Tetragonal Ti2Rh3 from first principles

The starting structure is a calculated one from the Alexandria database (agm003283323).

Structure relaxed by r2SCAN in our DFT code. Also run on that structure: the hybrid HSE06 (our DFT code). Relaxed separately: PBEsol (our DFT code) and the machine-learned potential PET-OMAD-S.

Computing times, on virtual CPUs of a shared AMD EPYC server
Method | k-points | One run
r2SCAN (our DFT code) | 12×12×12 | 43 s on 1 CPU
r2SCAN (VASP) | 12×12×12 | not given
PBEsol (our DFT code) | 12×12×12 | 30 s on 1 CPU
r2SCAN+rVV10 (VASP) | 12×12×12 | not given
rMS-RPBEl (VASP) | 12×12×12 | not given
HSE06 (our DFT code) | 11×11×11 | 33 s on 12 CPUs
HSE12 (our DFT code) | 11×11×11 | 38 s on 12 CPUs
PET-OMAD-S | n/a | under 1 s on 1 CPU
One run is the wall time to compute the 5-atom cell from scratch, at fixed geometry with those k-points, plus any analysis of its bands, orbitals and charges, which differs between methods.

HSE06 tends to make a metal's bands too wide and its moments too large, so a GGA is often nearer to measurement. The density of states is a broadened average over interpolated bands, and can be 20% or more from the value at the Fermi level itself.

The crystal is tetragonal (I4/mmm). Its primitive cell in extended XYZ format, in Å:
5
Lattice="0 -3.1146 0 -3.1146 0 0 1.5573 -1.5573 -7.5574" pbc="T T T"
Ti -1.557 -1.557 -1.617
Ti 0 -3.115 -5.941
Rh 0 0 0
Rh -1.557 -1.557 -4.722
Rh 0 -3.115 -2.835

Property | Method and value
Formation energy (eV/atom) | r2SCAN gives −0.764, PBEsol gives −0.689, PET-OMAD-S gives −0.707
Volume per atom (Å³) | r2SCAN gives 14.66, PBEsol gives 14.39, PET-OMAD-S gives 14.34
Bulk modulus (GPa) | PBEsol gives 212, PET-OMAD-S gives 196
Density of states at E_F (states/eV per atom) | r2SCAN gives 0.68, HSE06 gives 0.58, PBEsol gives 0.71
Highest phonon at Γ (cm⁻¹) | PBEsol gives 290, PET-OMAD-S gives 289

It has no band gap in r2SCAN, and the states at the Fermi level are mainly Rh d and Ti d. It has none in HSE06 or HSE12 either.

At 0 K, PBEsol finds no imaginary vibration at the zone centre.